Relaxed structures: Fe5Pt2Ni3

Biaxial strain was applied to Fe5Pt2Ni3 in the (001) plane. Positive strain is tensile. Indices refer to the conventional cell of the ordered crystal (P4/mmm). The atoms and the rest of the lattice relaxed, so that the only stress is the imposed one.

Fe5Pt2Ni3 (P4/mmm), -1% biaxial strain in the (001) plane, spin-polarized, relaxed in PBEsol (VASP):
{"group": "P4/mmm", "cell": {"a": 2.566, "c": 17.93}, "sites": [["Fe", "1a", 0, 0, 0], ["Fe", "2g", 0, 0, 0.2164], ["Fe", "2g", 0, 0, 0.4055], ["Ni", "1d", 0.5, 0.5, 0.5], ["Ni", "2h", 0.5, 0.5, 0.3111], ["Pt", "2h", 0.5, 0.5, 0.1082]]}

Fe5Pt2Ni3 (P4/mmm), -0.5% biaxial strain in the (001) plane, spin-polarized, relaxed in PBEsol (VASP):
{"group": "P4/mmm", "cell": {"a": 2.579, "c": 17.835}, "sites": [["Fe", "1a", 0, 0, 0], ["Fe", "2g", 0, 0, 0.2165], ["Fe", "2g", 0, 0, 0.4055], ["Ni", "1d", 0.5, 0.5, 0.5], ["Ni", "2h", 0.5, 0.5, 0.3112], ["Pt", "2h", 0.5, 0.5, 0.1083]]}

Fe5Pt2Ni3 (P4/mmm), +0.5% biaxial strain in the (001) plane, spin-polarized, relaxed in PBEsol (VASP):
{"group": "P4/mmm", "cell": {"a": 2.605, "c": 17.641}, "sites": [["Fe", "1a", 0, 0, 0], ["Fe", "2g", 0, 0, 0.2168], ["Fe", "2g", 0, 0, 0.4056], ["Ni", "1d", 0.5, 0.5, 0.5], ["Ni", "2h", 0.5, 0.5, 0.3116], ["Pt", "2h", 0.5, 0.5, 0.1084]]}

Fe5Pt2Ni3 (P4/mmm), +1% biaxial strain in the (001) plane, spin-polarized, relaxed in PBEsol (VASP):
{"group": "P4/mmm", "cell": {"a": 2.618, "c": 17.538}, "sites": [["Fe", "1a", 0, 0, 0], ["Fe", "2g", 0, 0, 0.2169], ["Fe", "2g", 0, 0, 0.4057], ["Ni", "1d", 0.5, 0.5, 0.5], ["Ni", "2h", 0.5, 0.5, 0.3118], ["Pt", "2h", 0.5, 0.5, 0.1085]]}

Fe5Pt2Ni3 (P4/mmm), +1% biaxial strain in the (001) plane, other dimensions held, spin-polarized, relaxed in PBEsol (VASP):
{"group": "P4/mmm", "cell": {"a": 2.618, "c": 17.739}, "sites": [["Fe", "1a", 0, 0, 0], ["Fe", "2g", 0, 0, 0.2165], ["Fe", "2g", 0, 0, 0.4055], ["Ni", "1d", 0.5, 0.5, 0.5], ["Ni", "2h", 0.5, 0.5, 0.3115], ["Pt", "2h", 0.5, 0.5, 0.1083]]}
